Crystal record: HfPtGe (F-43m)

The starting structure is that of TiPtGe (F-43m), with Ti replaced by Hf.

We optimised the atoms and lattice with plane-wave PBEsol in Quantum ESPRESSO, keeping the symmetry. We then ran the hybrid HSE06@PBE (GPAW) and the hybrid HSE06 (VASP) on the result. For comparison we relaxed it with the machine-learned potential PET-MAD-S 1.6.

Computing times, on virtual CPUs of a shared server
Method | k-points | One run
PBEsol (Quantum ESPRESSO) | 8×8×8 | 80 s on 1 CPU
HSE06@PBE (GPAW) | 5×5×5 | not given
HSE06 (VASP) | 5×5×5 | not given
PET-MAD-S 1.6 | n/a | under 1 s on 1 CPU
One run is the wall time to compute the 3-atom cell from scratch, at fixed geometry with those k-points, plus any analysis of its bands, orbitals and charges, which differs between methods.

Spin-orbit coupling is left out of the properties listed below, though the crystal holds Pt.

Cubic, F-43m (No. 216), with a = 6.106 Å
Ge 4b (0, 0, 1/2)
Hf 4a (0, 0, 0)
Pt 4d (1/4, 1/4, 3/4)

At 0 K, PBEsol in the program VASP finds no imaginary vibration at the zone centre.

Property | Method and value
Band gap (eV) | PBEsol gives 1.17, HSE06@PBE gives 1.39, HSE06 gives 1.56
Formation energy (eV/atom) | PBEsol gives −0.991, PET-MAD-S 1.6 gives −1.060
Volume per atom (Å³) | PBEsol gives 18.97, PET-MAD-S 1.6 gives 19.12
Bulk modulus (GPa) | PET-MAD-S 1.6 gives 155
Shear modulus (GPa) | PET-MAD-S 1.6 gives 55
Debye temperature from elasticity (K) | PET-MAD-S 1.6 gives 258
Highest TO phonon at Γ (cm⁻¹) | PET-MAD-S 1.6 gives 190

In PBEsol the gap is indirect; the valence edge is mainly Hf d; the conduction edge is mainly Hf d and Pt d.

A sample of this composition has been made, with a cell that fits Pnma (Ackerbauer, 2009).